Relaxed structures: ZrCuSiP

In ZrCuSiP, every Zr atom was replaced by Ti or Hf. Each began in the structure of ZrCuSiP, and the atoms and the lattice relaxed within its symmetry.

ZrCuSiP (P4/nmm), relaxed in GAM (VASP):
{"group": "P4/nmm", "origin": 2, "cell": {"a": 3.531, "c": 9.066}, "sites": [["Cu", "2a", 0.25, 0.75, 0], ["P", "2c", 0.25, 0.25, 0.178], ["Si", "2b", 0.25, 0.75, 0.5], ["Zr", "2c", 0.25, 0.25, 0.7339]]}

TiCuSiP (P4/nmm), relaxed in PBEsol (Quantum ESPRESSO):
{"group": "P4/nmm", "origin": 2, "cell": {"a": 3.458, "c": 8.871}, "sites": [["Cu", "2a", 0.25, 0.75, 0], ["P", "2c", 0.25, 0.25, 0.1858], ["Si", "2b", 0.25, 0.75, 0.5], ["Ti", "2c", 0.25, 0.25, 0.7261]]}

TiCuSiP (P4/nmm), relaxed in GAM (VASP):
{"group": "P4/nmm", "origin": 2, "cell": {"a": 3.433, "c": 8.314}, "sites": [["Cu", "2a", 0.25, 0.75, 0], ["P", "2c", 0.25, 0.25, 0.2011], ["Si", "2b", 0.25, 0.75, 0.5], ["Ti", "2c", 0.25, 0.25, 0.7308]]}

HfCuSiP (P4/nmm), relaxed in PBEsol (Quantum ESPRESSO):
{"group": "P4/nmm", "origin": 2, "cell": {"a": 3.538, "c": 9.3}, "sites": [["Cu", "2a", 0.25, 0.75, 0], ["Hf", "2c", 0.25, 0.25, 0.729], ["P", "2c", 0.25, 0.25, 0.1746], ["Si", "2b", 0.25, 0.75, 0.5]]}

HfCuSiP (P4/nmm), relaxed in GAM (VASP):
{"group": "P4/nmm", "origin": 2, "cell": {"a": 3.507, "c": 8.988}, "sites": [["Cu", "2a", 0.25, 0.75, 0], ["Hf", "2c", 0.25, 0.25, 0.7333], ["P", "2c", 0.25, 0.25, 0.1811], ["Si", "2b", 0.25, 0.75, 0.5]]}

TiCuSiP (P4/nmm), held on the lattice of ZrCuSiP, relaxed in r2SCAN (VASP):
{"group": "P4/nmm", "origin": 2, "cell": {"a": 3.578, "c": 9.51}, "sites": [["Cu", "2a", 0.25, 0.75, 0], ["P", "2c", 0.25, 0.25, 0.1786], ["Si", "2b", 0.25, 0.75, 0.5], ["Ti", "2c", 0.25, 0.25, 0.7201]]}

TiCuSiP (P4/nmm), held on the lattice of ZrCuSiP, relaxed in PBEsol (Quantum ESPRESSO):
{"group": "P4/nmm", "origin": 2, "cell": {"a": 3.559, "c": 9.345}, "sites": [["Cu", "2a", 0.25, 0.75, 0], ["P", "2c", 0.25, 0.25, 0.1812], ["Si", "2b", 0.25, 0.75, 0.5], ["Ti", "2c", 0.25, 0.25, 0.7233]]}

TiCuSiP (P4/nmm), held on the lattice of ZrCuSiP, relaxed in GAM (VASP):
{"group": "P4/nmm", "origin": 2, "cell": {"a": 3.531, "c": 9.065}, "sites": [["Cu", "2a", 0.25, 0.75, 0], ["P", "2c", 0.25, 0.25, 0.1946], ["Si", "2b", 0.25, 0.75, 0.5], ["Ti", "2c", 0.25, 0.25, 0.7243]]}
